Relaxed structures: Mn2Pt2Ni7

In Mn2Pt2Ni7, a fraction x of the Mn atoms was replaced by Fe. Every composition used one cell of 11 atoms with 2 of these sites, and the atoms and the lattice relaxed.

Mn2Pt2Ni7 (C2/m), spin-polarized, relaxed in r2SCAN (VASP):
{"group": "C2/m", "cell": {"a": 8.152, "b": 3.648, "c": 9.315, "beta": 105.27}, "sites": [["Mn", "4i", 0.1325, 0.5, 0.4483], ["Ni", "2a", 0, 0, 0], ["Ni", "4i", 0.0428, 0.5, 0.8111], ["Ni", "4i", 0.0902, 0, 0.6391], ["Ni", "4i", 0.1862, 0, 0.2803], ["Pt", "4i", 0.2267, 0.5, 0.0989]]}

MnFePt2Ni7 (Cm), spin-polarized, relaxed in PBEsol (VASP):
{"group": "Cm", "cell": {"a": 8.055, "b": 3.59, "c": 9.149, "beta": 105.28}, "sites": [["Fe", "2a", 0.1328, 0.5, 0.4505], ["Mn", "2a", 0.3672, 0, 0.5479], ["Ni", "2a", 0, 0, 0.0002], ["Ni", "2a", 0.0428, 0.5, 0.8093], ["Ni", "2a", 0.0911, 0, 0.6299], ["Ni", "2a", 0.1797, 0, 0.2845], ["Ni", "2a", 0.318, 0.5, 0.7154], ["Ni", "2a", 0.4107, 0.5, 0.3701], ["Ni", "2a", 0.4577, 0, 0.192], ["Pt", "2a", 0.2271, 0.5, 0.1006], ["Pt", "2a", 0.2731, 0, 0.8995]]}

Fe2Pt2Ni7 (C2/m), spin-polarized, relaxed in r2SCAN (VASP):
{"group": "C2/m", "cell": {"a": 8.091, "b": 3.623, "c": 9.154, "beta": 105.02}, "sites": [["Fe", "4i", 0.132, 0.5, 0.4529], ["Ni", "2a", 0, 0, 0], ["Ni", "4i", 0.0428, 0.5, 0.8072], ["Ni", "4i", 0.0926, 0, 0.629], ["Ni", "4i", 0.1783, 0, 0.2868], ["Pt", "4i", 0.2267, 0.5, 0.1014]]}
